Relaxed structures: PuPt2Si2

In PuPt2Si2, one Si atom in 12 (4-fold site) was replaced by Al, Ga or Sb. All runs used one cell of 30 atoms, in which the atoms and the lattice relaxed.

PuPt2Si2 (Cmme), spin-polarized, not the ground state, relaxed in PBEsol:
{"group": "Cmme", "cell": {"a": 5.887, "b": 5.918, "c": 9.801}, "sites": [["Pt", "4a", 0.25, 0, 0], ["Pt", "4g", 0, 0.25, 0.6231], ["Pu", "4g", 0, 0.25, 0.2558], ["Si", "4b", 0.25, 0, 0.5], ["Si", "4g", 0, 0.25, 0.8655]]}

PuPt2Si2 (Cmme), spin-polarized, not the ground state, relaxed in r2SCAN:
{"group": "Cmme", "cell": {"a": 5.931, "b": 6.038, "c": 9.794}, "sites": [["Pt", "4a", 0.25, 0, 0], ["Pt", "4g", 0, 0.25, 0.6211], ["Pu", "4g", 0, 0.25, 0.2531], ["Si", "4b", 0.25, 0, 0.5], ["Si", "4g", 0, 0.25, 0.8663]]}

Al substituting for Si (4-fold site) in PuPt2Si2 (Cmme), 1 in 12, spin-polarized, not the ground state, relaxed in PBEsol:
{"group": "C222", "cell": {"a": 5.864, "b": 17.736, "c": 9.895}, "sites": [["Al", "2d", 0, 0, 0.5], ["Pt", "2a", 0, 0, 0], ["Pt", "2b", 0, 0.5, 0], ["Pt", "4g", 0, 0.1698, 0], ["Pt", "4g", 0, 0.3349, 0], ["Pt", "4k", 0.25, 0.25, 0.3778], ["Pt", "8l", 0.2432, 0.4156, 0.6287], ["Pu", "4k", 0.25, 0.25, 0.744], ["Pu", "8l", 0.2493, 0.4163, 0.2528], ["Si", "2c", 0, 0.5, 0.5], ["Si", "4h", 0, 0.1638, 0.5], ["Si", "4h", 0, 0.333, 0.5], ["Si", "4k", 0.25, 0.25, 0.1367], ["Si", "8l", 0.2452, 0.0838, 0.8674]]}

Ga substituting for Si (4-fold site) in PuPt2Si2 (Cmme), 1 in 12, spin-polarized, not the ground state, relaxed in PBEsol:
{"group": "C222", "cell": {"a": 5.872, "b": 17.784, "c": 9.862}, "sites": [["Ga", "2d", 0, 0, 0.5], ["Pt", "2a", 0, 0, 0], ["Pt", "2b", 0, 0.5, 0], ["Pt", "4g", 0, 0.1687, 0], ["Pt", "4g", 0, 0.3346, 0], ["Pt", "4k", 0.25, 0.25, 0.3765], ["Pt", "8l", 0.2419, 0.4146, 0.6278], ["Pu", "4k", 0.25, 0.25, 0.7448], ["Pu", "8l", 0.249, 0.0833, 0.2545], ["Si", "2c", 0, 0.5, 0.5], ["Si", "4h", 0, 0.1652, 0.5], ["Si", "4h", 0, 0.3321, 0.5], ["Si", "4k", 0.25, 0.25, 0.1351], ["Si", "8l", 0.2471, 0.0835, 0.8672]]}

Sb substituting for Si (4-fold site) in PuPt2Si2 (Cmme), 1 in 12, spin-polarized, not the ground state, relaxed in PBEsol:
{"group": "C222", "cell": {"a": 5.974, "b": 17.961, "c": 9.771}, "sites": [["Pt", "2a", 0, 0, 0], ["Pt", "2b", 0, 0.5, 0], ["Pt", "4g", 0, 0.1708, 0], ["Pt", "4g", 0, 0.3375, 0], ["Pt", "4k", 0.25, 0.25, 0.3738], ["Pt", "8l", 0.2346, 0.4105, 0.6271], ["Pu", "4k", 0.25, 0.25, 0.7479], ["Pu", "8l", 0.2467, 0.4155, 0.2523], ["Sb", "2d", 0, 0, 0.5], ["Si", "2c", 0, 0.5, 0.5], ["Si", "4h", 0, 0.1693, 0.5], ["Si", "4h", 0, 0.3284, 0.5], ["Si", "4k", 0.25, 0.25, 0.1309], ["Si", "8l", 0.242, 0.0832, 0.8695]]}

Sb substituting for Si (4-fold site) in PuPt2Si2 (Cmme), 1 in 12, spin-polarized, not the ground state, relaxed in r2SCAN:
{"group": "C222", "cell": {"a": 6.075, "b": 18.09, "c": 9.806}, "sites": [["Pt", "2a", 0, 0, 0], ["Pt", "2b", 0, 0.5, 0], ["Pt", "4g", 0, 0.1744, 0], ["Pt", "4g", 0, 0.3402, 0], ["Pt", "4k", 0.25, 0.25, 0.3766], ["Pt", "8l", 0.2358, 0.4109, 0.6259], ["Pu", "4k", 0.25, 0.25, 0.7501], ["Pu", "8l", 0.2465, 0.4154, 0.2496], ["Sb", "2d", 0, 0, 0.5], ["Si", "2c", 0, 0.5, 0.5], ["Si", "4h", 0, 0.1696, 0.5], ["Si", "4h", 0, 0.3291, 0.5], ["Si", "4k", 0.25, 0.25, 0.132], ["Si", "8l", 0.2377, 0.0841, 0.8709]]}
